Crystal record: Sr2Pt3LiBi4 (P-4m2)

This crystal was derived from Sr2Pt3ZnSb4 (P-4m2) by replacing Zn by Li, then replacing Sb by Bi.

The geometry is from r2SCAN (our DFT code, 500 eV cutoff) under symmetry constraints. Values from the hybrid HSE06 (our DFT code), PBEsol (our DFT code) and r2SCAN+SOC (our DFT code) follow a separate relaxation.

Computing times, on virtual CPUs of a shared AMD EPYC server
Method | k-points | One run
r2SCAN (our DFT code) | 7×7×3 | 77 s on 1 CPU
r2SCAN (VASP) | 7×7×3 | not given
PBEsol (our DFT code) | 7×7×3 | 43 s on 1 CPU
mBEEF (VASP) | 7×7×3 | not given
r2SCAN+SOC (our DFT code) | 7×7×3 | 77 s on 2 CPUs
HSEsol (our DFT code) | 7×7×3 | 45 s on 8 CPUs
HSE06 (our DFT code) | 7×7×3 | 48 s on 8 CPUs
One run is the wall time to compute the 10-atom cell from scratch, at fixed geometry with those k-points, plus any analysis of its bands, orbitals and charges, which differs between methods.

HSE06 tends to make a metal's bands too wide and its moments too large, so a GGA is often nearer to measurement. The density of states is a broadened average over interpolated bands, and can be 20% or more from the value at the Fermi level itself.

Property | r2SCAN | HSE06 | PBEsol | r2SCAN+SOC
Formation energy (eV/atom) | −0.665 | −0.703 | −0.593 | −0.594
Volume per atom (Å³) | 25.80 | 25.59 | 25.23 | 25.73
Density of states at E_F (states/eV per atom) | 0.36 | 0.31 | 0.39 | 0.37
Highest phonon at Γ (cm⁻¹) | n/a | 337 | 336 | n/a

It has no band gap in r2SCAN, and the states at the Fermi level are mainly Bi p and Pt d. It has none in HSEsol or HSE06 either.

At 0 K, PBEsol finds a vibration that is very soft or unstable.

data_Sr2Pt3LiBi4
_symmetry_space_group_name_H-M 'P-4m2'
_symmetry_Int_Tables_number 115
_cell_length_a 4.784
_cell_length_b 4.784
_cell_length_c 11.273
_cell_angle_alpha 90
_cell_angle_beta 90
_cell_angle_gamma 90
loop_
_atom_site_label
_atom_site_fract_x
_atom_site_fract_y
_atom_site_fract_z
Li1 0.5 0.5 0
Sr1 0 0.5 0.2384
Bi1 0.5 0.5 0.5
Bi2 0 0 0.5
Bi3 0.5 0 0.1308
Pt1 0 0 0
Pt2 0.5 0 0.3719